Relaxed structures: AgAuAl2O4

A uniaxial stress strained AgAuAl2O4 along [0001]. Positive strain is tensile. The atoms and the rest of the lattice relaxed, so that the only stress is the imposed one.

AgAuAl2O4 (P-6m2), relaxed in r2SCAN (VASP):
{"group": "P-6m2", "cell": {"a": 2.89, "c": 12.242}, "sites": [["Ag", "1a", 0, 0, 0], ["Al", "2i", "2/3", "1/3", 0.2501], ["Au", "1d", "1/3", "2/3", 0.5], ["O", "2g", 0, 0, 0.1723], ["O", "2h", "1/3", "2/3", 0.3271]]}

AgAuAl2O4 (P-6m2), relaxed in r2SCAN+D3(BJ) (VASP):
{"group": "P-6m2", "cell": {"a": 2.876, "c": 12.209}, "sites": [["Ag", "1a", 0, 0, 0], ["Al", "2i", "2/3", "1/3", 0.2499], ["Au", "1d", "1/3", "2/3", 0.5], ["O", "2g", 0, 0, 0.172], ["O", "2h", "1/3", "2/3", 0.3272]]}

AgAuAl2O4 (P-6m2), relaxed in PBEsol+D3 (SIESTA):
{"group": "P-6m2", "cell": {"a": 2.875, "c": 12.23}, "sites": [["Ag", "1a", 0, 0, 0], ["Al", "2i", "2/3", "1/3", 0.2498], ["Au", "1d", "1/3", "2/3", 0.5], ["O", "2g", 0, 0, 0.1711], ["O", "2h", "1/3", "2/3", 0.3278]]}

AgAuAl2O4 (P-6m2), +1% uniaxial strain along [0001], relaxed in r2SCAN (VASP):
{"group": "P-6m2", "cell": {"a": 2.884, "c": 12.365}, "sites": [["Ag", "1a", 0, 0, 0], ["Al", "2i", "2/3", "1/3", 0.2501], ["Au", "1d", "1/3", "2/3", 0.5], ["O", "2g", 0, 0, 0.1723], ["O", "2h", "1/3", "2/3", 0.3271]]}

AgAuAl2O4 (P-6m2), +1% uniaxial strain along [0001], relaxed in PBEsol (VASP):
{"group": "P-6m2", "cell": {"a": 2.884, "c": 12.303}, "sites": [["Ag", "1a", 0, 0, 0], ["Al", "2i", "2/3", "1/3", 0.2498], ["Au", "1d", "1/3", "2/3", 0.5], ["O", "2g", 0, 0, 0.1713], ["O", "2h", "1/3", "2/3", 0.3277]]}

AgAuAl2O4 (P-6m2), +1% uniaxial strain along [0001], relaxed in r2SCAN+D3(BJ) (VASP):
{"group": "P-6m2", "cell": {"a": 2.87, "c": 12.331}, "sites": [["Ag", "1a", 0, 0, 0], ["Al", "2i", "2/3", "1/3", 0.2499], ["Au", "1d", "1/3", "2/3", 0.5], ["O", "2g", 0, 0, 0.172], ["O", "2h", "1/3", "2/3", 0.3272]]}

AgAuAl2O4 (P-6m2), +1% uniaxial strain along [0001], relaxed in PBEsol+D3 (SIESTA):
{"group": "P-6m2", "cell": {"a": 2.87, "c": 12.352}, "sites": [["Ag", "1a", 0, 0, 0], ["Al", "2i", "2/3", "1/3", 0.2498], ["Au", "1d", "1/3", "2/3", 0.5], ["O", "2g", 0, 0, 0.171], ["O", "2h", "1/3", "2/3", 0.3278]]}

AgAuAl2O4 (P-6m2), +2% uniaxial strain along [0001], relaxed in r2SCAN (VASP):
{"group": "P-6m2", "cell": {"a": 2.879, "c": 12.488}, "sites": [["Ag", "1a", 0, 0, 0], ["Al", "2i", "2/3", "1/3", 0.25], ["Au", "1d", "1/3", "2/3", 0.5], ["O", "2g", 0, 0, 0.1723], ["O", "2h", "1/3", "2/3", 0.3271]]}

AgAuAl2O4 (P-6m2), +2% uniaxial strain along [0001], relaxed in PBEsol (VASP):
{"group": "P-6m2", "cell": {"a": 2.878, "c": 12.424}, "sites": [["Ag", "1a", 0, 0, 0], ["Al", "2i", "2/3", "1/3", 0.2498], ["Au", "1d", "1/3", "2/3", 0.5], ["O", "2g", 0, 0, 0.1713], ["O", "2h", "1/3", "2/3", 0.3277]]}

AgAuAl2O4 (P-6m2), +2% uniaxial strain along [0001], relaxed in r2SCAN+D3(BJ) (VASP):
{"group": "P-6m2", "cell": {"a": 2.866, "c": 12.453}, "sites": [["Ag", "1a", 0, 0, 0], ["Al", "2i", "2/3", "1/3", 0.2499], ["Au", "1d", "1/3", "2/3", 0.5], ["O", "2g", 0, 0, 0.172], ["O", "2h", "1/3", "2/3", 0.3272]]}

AgAuAl2O4 (P-6m2), +2% uniaxial strain along [0001], relaxed in PBEsol+D3 (SIESTA):
{"group": "P-6m2", "cell": {"a": 2.865, "c": 12.475}, "sites": [["Ag", "1a", 0, 0, 0], ["Al", "2i", "2/3", "1/3", 0.2498], ["Au", "1d", "1/3", "2/3", 0.5], ["O", "2g", 0, 0, 0.1709], ["O", "2h", "1/3", "2/3", 0.3279]]}

AgAuAl2O4 (P-6m2), +3% uniaxial strain along [0001], relaxed in r2SCAN (VASP):
{"group": "P-6m2", "cell": {"a": 2.875, "c": 12.61}, "sites": [["Ag", "1a", 0, 0, 0], ["Al", "2i", "2/3", "1/3", 0.25], ["Au", "1d", "1/3", "2/3", 0.5], ["O", "2g", 0, 0, 0.1723], ["O", "2h", "1/3", "2/3", 0.3269]]}

AgAuAl2O4 (P-6m2), +3% uniaxial strain along [0001], relaxed in PBEsol (VASP):
{"group": "P-6m2", "cell": {"a": 2.873, "c": 12.546}, "sites": [["Ag", "1a", 0, 0, 0], ["Al", "2i", "2/3", "1/3", 0.2498], ["Au", "1d", "1/3", "2/3", 0.5], ["O", "2g", 0, 0, 0.1713], ["O", "2h", "1/3", "2/3", 0.3277]]}

AgAuAl2O4 (P-6m2), +3% uniaxial strain along [0001], relaxed in r2SCAN+D3(BJ) (VASP):
{"group": "P-6m2", "cell": {"a": 2.861, "c": 12.575}, "sites": [["Ag", "1a", 0, 0, 0], ["Al", "2i", "2/3", "1/3", 0.2499], ["Au", "1d", "1/3", "2/3", 0.5], ["O", "2g", 0, 0, 0.1721], ["O", "2h", "1/3", "2/3", 0.3271]]}

AgAuAl2O4 (P-6m2), +3% uniaxial strain along [0001], relaxed in PBEsol+D3 (SIESTA):
{"group": "P-6m2", "cell": {"a": 2.86, "c": 12.597}, "sites": [["Ag", "1a", 0, 0, 0], ["Al", "2i", "2/3", "1/3", 0.2497], ["Au", "1d", "1/3", "2/3", 0.5], ["O", "2g", 0, 0, 0.1708], ["O", "2h", "1/3", "2/3", 0.3277]]}

AgAuAl2O4 (P-6m2), +3% uniaxial strain along [0001], other dimensions held, relaxed in r2SCAN (VASP):
{"group": "P-6m2", "cell": {"a": 2.89, "c": 12.61}, "sites": [["Ag", "1a", 0, 0, 0], ["Al", "2i", "2/3", "1/3", 0.2501], ["Au", "1d", "1/3", "2/3", 0.5], ["O", "2g", 0, 0, 0.1726], ["O", "2h", "1/3", "2/3", 0.3269]]}

AgAuAl2O4 (P-6m2), +3% uniaxial strain along [0001], other dimensions held, relaxed in PBEsol (VASP):
{"group": "P-6m2", "cell": {"a": 2.89, "c": 12.546}, "sites": [["Ag", "1a", 0, 0, 0], ["Al", "2i", "2/3", "1/3", 0.2499], ["Au", "1d", "1/3", "2/3", 0.5], ["O", "2g", 0, 0, 0.1716], ["O", "2h", "1/3", "2/3", 0.3276]]}

AgAuAl2O4 (P-6m2), +3% uniaxial strain along [0001], other dimensions held, relaxed in r2SCAN+D3(BJ) (VASP):
{"group": "P-6m2", "cell": {"a": 2.876, "c": 12.575}, "sites": [["Ag", "1a", 0, 0, 0], ["Al", "2i", "2/3", "1/3", 0.25], ["Au", "1d", "1/3", "2/3", 0.5], ["O", "2g", 0, 0, 0.1724], ["O", "2h", "1/3", "2/3", 0.327]]}

AgAuAl2O4 (P-6m2), +3% uniaxial strain along [0001], other dimensions held, relaxed in PBEsol+D3 (SIESTA):
{"group": "P-6m2", "cell": {"a": 2.875, "c": 12.597}, "sites": [["Ag", "1a", 0, 0, 0], ["Al", "2i", "2/3", "1/3", 0.2497], ["Au", "1d", "1/3", "2/3", 0.5], ["O", "2g", 0, 0, 0.1711], ["O", "2h", "1/3", "2/3", 0.3276]]}
